Relaxed structures: TaCo3

In TaCo3, one Ta atom in 8 was replaced by Hf or W. All runs used one cell of 32 atoms, in which the atoms and the lattice relaxed.

TaCo3 (Pm-3m), relaxed in SG4 (VASP):
{"group": "Pm-3m", "cell": {"a": 3.591}, "sites": [["Co", "3c", 0, 0.5, 0.5], ["Ta", "1a", 0, 0, 0]]}

Hf substituting for Ta in TaCo3 (Pm-3m), 1 in 8, relaxed in r2SCAN (our DFT code):
{"group": "Pm-3m", "cell": {"a": 7.216}, "sites": [["Co", "12i", 0, 0.253, 0.253], ["Co", "12j", 0.2505, 0.2505, 0.5], ["Hf", "1a", 0, 0, 0], ["Ta", "1b", 0.5, 0.5, 0.5], ["Ta", "3c", 0, 0.5, 0.5], ["Ta", "3d", 0, 0, 0.5]]}

Hf substituting for Ta in TaCo3 (Pm-3m), 1 in 8, relaxed in PBEsol (our DFT code):
{"group": "Pm-3m", "cell": {"a": 7.193}, "sites": [["Co", "12i", 0, 0.2529, 0.2529], ["Co", "12j", 0.2505, 0.2505, 0.5], ["Hf", "1a", 0, 0, 0], ["Ta", "1b", 0.5, 0.5, 0.5], ["Ta", "3c", 0, 0.5, 0.5], ["Ta", "3d", 0, 0, 0.5]]}

Hf substituting for Ta in TaCo3 (Pm-3m), 1 in 8, relaxed in SG4 (VASP):
{"group": "Pm-3m", "cell": {"a": 7.195}, "sites": [["Co", "12i", 0, 0.2527, 0.2527], ["Co", "12j", 0.2504, 0.2504, 0.5], ["Hf", "1a", 0, 0, 0], ["Ta", "1b", 0.5, 0.5, 0.5], ["Ta", "3c", 0, 0.5, 0.5], ["Ta", "3d", 0, 0, 0.5]]}

Hf substituting for Ta in TaCo3 (Pm-3m), 1 in 8, relaxed in r2SCAN+SOC (our DFT code):
{"group": "Pm-3m", "cell": {"a": 7.213}, "sites": [["Co", "12i", 0, 0.2529, 0.2529], ["Co", "12j", 0.2505, 0.2505, 0.5], ["Hf", "1a", 0, 0, 0], ["Ta", "1b", 0.5, 0.5, 0.5], ["Ta", "3c", 0, 0.5, 0.5], ["Ta", "3d", 0, 0, 0.5]]}

Hf substituting for Ta in TaCo3 (Pm-3m), 1 in 8, relaxed in HSE06 (our DFT code):
{"group": "Pm-3m", "cell": {"a": 7.191}, "sites": [["Co", "12i", 0, 0.253, 0.253], ["Co", "12j", 0.2504, 0.2504, 0.5], ["Hf", "1a", 0, 0, 0], ["Ta", "1b", 0.5, 0.5, 0.5], ["Ta", "3c", 0, 0.5, 0.5], ["Ta", "3d", 0, 0, 0.5]]}

W substituting for Ta in TaCo3 (Pm-3m), 1 in 8, relaxed in r2SCAN (our DFT code):
{"group": "Pm-3m", "cell": {"a": 7.189}, "sites": [["Co", "12i", 0, 0.2474, 0.2474], ["Co", "12j", 0.2496, 0.2496, 0.5], ["Ta", "1b", 0.5, 0.5, 0.5], ["Ta", "3c", 0, 0.5, 0.5], ["Ta", "3d", 0, 0, 0.5], ["W", "1a", 0, 0, 0]]}

W substituting for Ta in TaCo3 (Pm-3m), 1 in 8, relaxed in PBEsol (our DFT code):
{"group": "Pm-3m", "cell": {"a": 7.168}, "sites": [["Co", "12i", 0, 0.2475, 0.2475], ["Co", "12j", 0.2496, 0.2496, 0.5], ["Ta", "1b", 0.5, 0.5, 0.5], ["Ta", "3c", 0, 0.5, 0.5], ["Ta", "3d", 0, 0, 0.5], ["W", "1a", 0, 0, 0]]}

W substituting for Ta in TaCo3 (Pm-3m), 1 in 8, relaxed in SG4 (VASP):
{"group": "Pm-3m", "cell": {"a": 7.172}, "sites": [["Co", "12i", 0, 0.2475, 0.2475], ["Co", "12j", 0.2496, 0.2496, 0.5], ["Ta", "1b", 0.5, 0.5, 0.5], ["Ta", "3c", 0, 0.5, 0.5], ["Ta", "3d", 0, 0, 0.5], ["W", "1a", 0, 0, 0]]}

W substituting for Ta in TaCo3 (Pm-3m), 1 in 8, relaxed in r2SCAN+SOC (our DFT code):
{"group": "Pm-3m", "cell": {"a": 7.187}, "sites": [["Co", "12i", 0, 0.2475, 0.2475], ["Co", "12j", 0.2496, 0.2496, 0.5], ["Ta", "1b", 0.5, 0.5, 0.5], ["Ta", "3c", 0, 0.5, 0.5], ["Ta", "3d", 0, 0, 0.5], ["W", "1a", 0, 0, 0]]}

W substituting for Ta in TaCo3 (Pm-3m), 1 in 8, relaxed in HSE06 (our DFT code):
{"group": "Pm-3m", "cell": {"a": 7.16}, "sites": [["Co", "12i", 0, 0.2473, 0.2473], ["Co", "12j", 0.2497, 0.2497, 0.5], ["Ta", "1b", 0.5, 0.5, 0.5], ["Ta", "3c", 0, 0.5, 0.5], ["Ta", "3d", 0, 0, 0.5], ["W", "1a", 0, 0, 0]]}
